Relaxed structures: Cd4S3Te

In Cd4S3Te, one Te atom in 4 was replaced by P, Cl or Br. All runs used one cell of 32 atoms, in which the atoms and the lattice relaxed.

Cd4S3Te (Cm), relaxed in r2SCAN:
{"group": "Cm", "cell": {"a": 15.778, "b": 4.288, "c": 7.388, "beta": 117.78}, "sites": [["Cd", "2a", 0.0019, 0.5, 0.1864], ["Cd", "2a", 0.2486, 0, 0.5887], ["Cd", "2a", 0.2638, 0.5, 0.0921], ["Cd", "2a", 0.4842, 0.5, 0.6317], ["S", "2a", 0.0624, 0, 0.3979], ["S", "2a", 0.3028, 0.5, 0.4726], ["S", "2a", 0.3182, 0, 0.9845], ["Te", "2a", 0.064, 0.5, 0.892]]}

P substituting for Te in Cd4S3Te (Cm), 1 in 4, relaxed in r2SCAN:
32
Lattice="-3.5005 4.1537 6.5714 3.5005 4.1537 -6.5714 -12.3334 -4.1537 -6.5659" pbc="T T T"
Cd -7.038 0 -9.422
Cd -10.885 0 -8.774
Cd -3.101 2.32 -8.752
S -8.733 0 -7.478
Cd -8.648 -2.091 -5.953
Cd -8.648 2.091 -5.953
Cd -0.734 4.154 -5.961
Cd -5.054 4.154 -5.555
Cd -5.13 0 -5.388
Cd -12.949 -2.055 -5.324
Cd -12.949 2.055 -5.324
S -6.382 2.098 -4.719
S 1.557 4.154 -4.737
S -10.629 -2.046 -4.282
S -10.629 2.046 -4.282
S -2.75 4.154 -4.346
Cd -2.709 2.086 -2.878
Cd -2.709 6.222 -2.878
Cd -10.285 0 -2.736
Cd -14.333 0 -2.231
Cd -6.602 1.834 -2.181
P -8.148 0 -1.451
Te -0.243 2.058 -1.515
Te -8.073 4.154 -1.536
Te -0.243 6.249 -1.515
S -12.197 0 -0.926
S -4.374 2.057 -0.933
S -4.374 6.251 -0.933
Cd -4.311 4.154 0.554
S -2.009 4.154 1.802
S -9.883 2.055 1.853
S -6.274 4.154 2.236

P substituting for Te in Cd4S3Te (Cm), 1 in 4, relaxed in PBEsol:
32
Lattice="-3.4656 4.1081 6.5116 3.4656 4.1081 -6.5116 -12.2209 -4.1081 -6.5116" pbc="T T T"
Cd -6.967 0 -9.34
Cd -10.783 0 -8.697
Cd -3.072 2.299 -8.675
S -8.649 0 -7.416
Cd -8.572 -2.068 -5.905
Cd -8.572 2.068 -5.905
Cd -0.728 4.108 -5.908
Cd -5.006 4.108 -5.498
Cd -12.831 -2.034 -5.278
Cd -5.088 0 -5.344
Cd -12.831 2.034 -5.278
S -6.33 2.078 -4.676
S 1.534 4.108 -4.692
S -10.531 -2.022 -4.25
S -10.531 2.022 -4.25
S -2.726 4.108 -4.311
Cd -2.678 2.061 -2.853
Cd -2.678 6.156 -2.853
Cd -10.195 0 -2.719
Cd -14.199 0 -2.216
Cd -6.538 1.809 -2.163
Te -0.245 2.035 -1.498
Te -7.994 4.108 -1.524
Te -0.245 6.181 -1.498
P -8.081 0 -1.434
S -12.079 0 -0.926
S -4.332 2.033 -0.929
S -4.332 6.183 -0.929
Cd -4.272 4.108 0.546
S -9.796 2.03 1.835
S -1.995 4.108 1.785
S -6.217 4.108 2.207

Cl substituting for Te in Cd4S3Te (Cm), 1 in 4, relaxed in r2SCAN:
32
Lattice="-3.4909 4.2614 6.5412 3.4909 4.2614 -6.5412 -12.3397 -4.2614 -6.557" pbc="T T T"
Cd -7.132 0 -9.411
Cd -10.964 0 -8.784
Cd -3.021 2.114 -8.78
S -8.789 0 -7.465
Cd -8.701 -2.107 -5.993
Cd -8.701 2.107 -5.993
Cd -0.718 4.261 -5.949
Cd -12.965 -2.112 -5.323
Cd -5.028 0 -5.297
Cd -12.965 2.112 -5.323
Cd -5.118 4.261 -5.299
S -6.392 2.108 -4.773
S 1.578 4.261 -4.757
S -2.772 4.261 -4.336
S -10.612 -2.107 -4.248
S -10.612 2.107 -4.248
Cd -2.659 2.144 -2.854
Cd -2.659 6.379 -2.854
Cd -10.575 0 -2.837
Cd -14.38 0 -2.227
Cd -6.512 2.147 -2.239
Cl -8.095 0 -1.516
Te -0.202 2.115 -1.513
Te -8.155 4.261 -1.521
Te -0.202 6.408 -1.513
S -12.19 0 -0.884
S -4.378 2.11 -0.911
S -4.378 6.413 -0.911
Cd -4.248 4.261 0.568
S -9.883 2.154 1.768
S -1.944 4.261 1.789
S -6.209 4.261 2.273

Cl substituting for Te in Cd4S3Te (Cm), 1 in 4, relaxed in PBEsol:
32
Lattice="-3.4559 4.2189 6.479 3.4559 4.2189 -6.479 -12.2228 -4.2189 -6.4982" pbc="T T T"
Cd -7.068 0 -9.325
Cd -10.864 0 -8.702
Cd -2.996 2.092 -8.699
S -8.709 0 -7.397
Cd -8.62 -2.086 -5.941
Cd -8.62 2.086 -5.941
Cd -0.711 4.219 -5.897
Cd -12.84 -2.09 -5.272
Cd -12.84 2.09 -5.272
Cd -4.978 0 -5.246
Cd -5.065 4.219 -5.248
S -6.334 2.086 -4.734
S 1.559 4.219 -4.711
S -2.739 4.219 -4.294
S -10.51 -2.086 -4.211
S -10.51 2.086 -4.211
Cd -10.47 0 -2.809
Cd -2.632 2.123 -2.828
Cd -2.632 6.315 -2.828
Cd -14.238 0 -2.213
Cd -6.452 2.127 -2.22
Cl -8.014 0 -1.5
Te -0.202 2.09 -1.496
Te -8.084 4.219 -1.506
Te -0.202 6.348 -1.496
S -12.075 0 -0.877
S -4.333 2.089 -0.906
S -4.333 6.349 -0.906
Cd -4.212 4.219 0.554
S -9.79 2.133 1.745
S -1.932 4.219 1.768
S -6.145 4.219 2.25

Cl substituting for Te in Cd4S3Te (Cm), 1 in 4, relaxed in HSE06:
32
Lattice="-3.4988 4.2684 6.5559 3.4988 4.2684 -6.5559 -12.3563 -4.2684 -6.5656" pbc="T T T"
Cd -7.13 0 -9.417
Cd -10.981 0 -8.801
Cd -3.028 2.115 -8.8
S -8.803 0 -7.48
Cd -8.708 -2.113 -6.008
Cd -8.708 2.113 -6.008
Cd -0.724 4.268 -5.974
Cd -12.981 -2.122 -5.328
Cd -5.03 0 -5.303
Cd -12.981 2.122 -5.328
Cd -5.11 4.268 -5.293
S -6.392 2.115 -4.779
S 1.574 4.268 -4.768
S -10.624 -2.117 -4.253
S -10.624 2.117 -4.253
S -2.765 4.268 -4.332
Cd -10.622 0 -2.856
Cd -2.656 2.142 -2.854
Cd -2.656 6.395 -2.854
Cd -14.426 0 -2.228
Cd -6.527 2.154 -2.244
Cl -8.1 0 -1.51
Te -0.202 2.123 -1.51
Te -8.161 4.268 -1.512
Te -0.202 6.413 -1.51
S -12.226 0 -0.893
S -4.388 2.117 -0.919
S -4.388 6.42 -0.919
Cd -4.249 4.268 0.569
S -9.891 2.154 1.776
S -1.94 4.268 1.797
S -6.214 4.268 2.28

Br substituting for Te in Cd4S3Te (Cm), 1 in 4, relaxed in r2SCAN:
32
Lattice="-3.4981 4.2716 6.5514 3.4981 4.2716 -6.5514 -12.3781 -4.2716 -6.5742" pbc="T T T"
Cd -7.16 0 -9.433
Cd -10.983 0 -8.804
Cd -2.985 2.06 -8.806
S -8.811 0 -7.477
Cd -8.73 -2.114 -6.008
Cd -8.73 2.114 -6.008
Cd -0.733 4.272 -5.961
Cd -13.018 -2.128 -5.348
Cd -5.036 0 -5.304
Cd -13.018 2.128 -5.348
Cd -5.134 4.272 -5.248
S -6.411 2.111 -4.786
S 1.568 4.272 -4.765
S -10.661 -2.125 -4.276
S -10.661 2.125 -4.276
S -2.774 4.272 -4.327
Cd -10.708 0 -2.9
Cd -2.656 2.144 -2.859
Cd -2.656 6.399 -2.859
Cd -6.483 2.212 -2.254
Cd -14.441 0 -2.232
Br -8.129 0 -1.53
Te -0.199 2.129 -1.519
Te -8.184 4.272 -1.525
Te -0.199 6.414 -1.519
S -12.25 0 -0.891
S -4.369 2.123 -0.907
S -4.369 6.42 -0.907
Cd -4.243 4.272 0.582
S -9.909 2.161 1.765
S -1.938 4.272 1.798
S -6.221 4.272 2.275

Br substituting for Te in Cd4S3Te (Cm), 1 in 4, relaxed in PBEsol:
32
Lattice="-3.4626 4.2284 6.4896 3.4626 4.2284 -6.4896 -12.2591 -4.2284 -6.5157" pbc="T T T"
Cd -7.093 0 -9.347
Cd -10.881 0 -8.722
Cd -2.961 2.041 -8.726
S -8.727 0 -7.409
Cd -8.649 -2.093 -5.955
Cd -8.649 2.093 -5.955
Cd -0.727 4.228 -5.91
Cd -12.892 -2.105 -5.296
Cd -4.985 0 -5.256
Cd -12.892 2.105 -5.296
Cd -5.081 4.228 -5.201
S -6.352 2.088 -4.747
S 1.548 4.228 -4.72
S -2.742 4.228 -4.287
S -10.558 -2.103 -4.238
S -10.558 2.103 -4.238
Cd -10.594 0 -2.868
Cd -2.629 2.123 -2.833
Cd -2.629 6.333 -2.833
Cd -14.297 0 -2.217
Cd -6.423 2.187 -2.236
Br -8.05 0 -1.514
Te -0.198 2.105 -1.501
Te -8.11 4.228 -1.512
Te -0.198 6.352 -1.501
S -12.131 0 -0.883
S -4.324 2.102 -0.902
S -4.324 6.355 -0.902
Cd -4.207 4.228 0.568
S -9.814 2.14 1.743
S -1.926 4.228 1.778
S -6.156 4.228 2.253

Br substituting for Te in Cd4S3Te (Cm), 1 in 4, relaxed in HSE06:
32
Lattice="-3.5063 4.2777 6.5667 3.5063 4.2777 -6.5667 -12.393 -4.2777 -6.582" pbc="T T T"
Cd -7.159 0 -9.442
Cd -11.002 0 -8.819
Cd -2.993 2.06 -8.824
S -8.824 0 -7.494
Cd -8.739 -2.12 -6.024
Cd -8.739 2.12 -6.024
Cd -0.736 4.278 -5.985
Cd -13.031 -2.135 -5.351
Cd -13.031 2.135 -5.351
Cd -5.036 0 -5.309
Cd -5.123 4.278 -5.244
S -6.41 2.118 -4.79
S 1.568 4.278 -4.775
S -10.671 -2.132 -4.278
S -10.671 2.132 -4.278
S -2.766 4.278 -4.325
Cd -10.738 0 -2.911
Cd -2.653 2.143 -2.859
Cd -2.653 6.412 -2.859
Cd -6.5 2.217 -2.257
Cd -14.482 0 -2.234
Br -8.137 0 -1.521
Te -0.199 2.135 -1.515
Te -8.193 4.278 -1.516
Te -0.199 6.42 -1.515
S -12.28 0 -0.9
S -4.38 2.129 -0.915
S -4.38 6.427 -0.915
Cd -4.247 4.278 0.58
S -9.917 2.16 1.777
S -1.936 4.278 1.804
S -6.226 4.278 2.284
